Tetragonal Ti4NbV3Si4 from first principles

This crystal was built from ScNbSi (P4/nmm) by replacing 75% of the Nb by V in an ordered pattern, then replacing Sc by Ti.

How was it computed?
r2SCAN: meta-GGA DFT, gave the structure
PBEsol: plane-wave DFT, relaxed for itself
SevenNet-l3i5: machine-learned potential, relaxed for itself

Computing times, on virtual CPUs of a shared AMD EPYC server
Method | k-points | One run
r2SCAN | 6×6×6 | 64 s on 1 CPU
PBEsol | 6×6×6 | 33 s on 1 CPU
r2SCAN (second run) | 6×6×6 | 42 s on 1 CPU
SevenNet-l3i5 | n/a | under 1 s on 1 CPU
PBEsol+DMFT (w2dynamics) | 8×8×8 | not given
One run is the wall time to compute the 12-atom cell from scratch, at fixed geometry with those k-points, plus any analysis of its bands, orbitals and charges, which differs between methods. DMFT's k-points and times are for primitive cells, which can have fewer atoms, and one run covers its bands and all the iterations of its loop.

The density of states is a broadened average over interpolated bands, and can be 20% or more from the value at the Fermi level itself.

Where are the atoms?
The crystal is tetragonal (I-42m). Its primitive cell in POSCAR format:
Ti4NbV3Si4
1.0
-3.5724 3.5724 0
-3.5724 -3.5724 0
3.5724 0 7.0056
Si Ti V Nb
4 4 3 1
Direct
0.1092 0.1248 0.7339
0.6248 0.6092 0.7339
0.3752 0.8752 0.2661
0.8908 0.3908 0.2661
0.9279 0.9347 0.3626
0.4347 0.4279 0.3626
0.5653 0.0653 0.6374
0.0721 0.5721 0.6374
0 0 0
0.5 0.5 0
0 0.5 0
0.5 0 0

What does the calculation predict?
Property | Method and value
Formation energy (eV/atom) | r2SCAN gives −0.680, PBEsol gives −0.685, SevenNet-l3i5 gives −0.644
Volume per atom (Å³) | r2SCAN gives 14.90, PBEsol gives 14.60, SevenNet-l3i5 gives 15.09
Bulk modulus (GPa) | SevenNet-l3i5 gives 166
Density of states within 0.4 eV of E_F (states/eV per atom) | r2SCAN gives 0.56, PBEsol gives 0.61

It has no band gap in r2SCAN, and the states at the Fermi level are mainly Ti d and V d. Dynamical mean-field theory (PBEsol+DMFT in w2dynamics; U = 3 eV and J = 0.48 eV on Nb d; U = 3.7 eV and J = 0.57 eV on Ti d; U = 4.9 eV and J = 0.64 eV on V d) describes the paramagnet at 600 K. Such results depend on U and J. The paramagnet is a Fermi liquid. It has a mass enhancement of 1.2 and no large unscreened d moment.

What is known of its stability?
At 0 K, r2SCAN finds no imaginary vibration at the zone centre, though PBEsol finds almost no stiffness against one strain.